Crystal record: Sr4PdCuZn2 (P-6)

This crystal was derived from Ba4PdCuZn2 (P-6m2) by replacing Ba by Sr, then rearranging the Cu and Pd atoms into a pattern of space group P-6.

The geometry is from r2SCAN (our DFT code, 500 eV cutoff) under symmetry constraints. Single-point runs followed with the hybrid HSE06 (our DFT code). Values from PBEsol (our DFT code) and the machine-learned potential PET-OMat-S follow a separate relaxation.

Computing times, on virtual CPUs of a shared AMD EPYC server
Method | k-points | One run
r2SCAN (our DFT code) | 5×5×2 | 3 min on 2 CPUs
r2SCAN (VASP) | 5×5×2 | not given
PBEsol (our DFT code) | 5×5×2 | 1.8 min on 2 CPUs
HSE06 (our DFT code) | 5×5×2 | 4.6 min on 16 CPUs
PET-OMat-S | n/a | under 1 s on 1 CPU
One run is the wall time to compute the 24-atom cell from scratch, at fixed geometry with those k-points, plus any analysis of its bands, orbitals and charges, which differs between methods.

HSE06 tends to make a metal's bands too wide and its moments too large, so a GGA is often nearer to measurement. The density of states is a broadened average over interpolated bands, and can be 20% or more from the value at the Fermi level itself. The k-mesh alone can make changes of about 3% in the density of states, so its trend here is hardly resolved.

The crystal is hexagonal, P-6 (No. 174), with a = 7.574 Å, c = 16.003 Å. Its sites are Cu 1f (2/3, 1/3, 1/2), 1b (0, 0, 1/2), 1e (2/3, 1/3, 0); Pd 1d (1/3, 2/3, 1/2), 1a (0, 0, 0), 1c (1/3, 2/3, 0); Zn 3j (0.3399, 0.0067, 0), 3k (0.3334, 0.3267, 1/2); Sr 6l (0.0040, 0.3375, 0.3707), 6l (0.3289, 0.3333, 0.1306).

At 0 K, PET-OMat-S finds no imaginary vibration at the zone centre.

Method | Formation energy (eV/atom) | Volume per atom (Å³) | Bulk modulus (GPa) | Density of states within 0.4 eV of E_F (states/eV per atom)
r2SCAN | −0.314 | 33.12 | n/a | 0.69
HSE06 | n/a | n/a | n/a | 0.60
PBEsol | −0.277 | 31.80 | n/a | 0.71
PET-OMat-S | −0.325 | 34.13 | 25 | n/a

It has no band gap in r2SCAN. It has none in HSE06 either.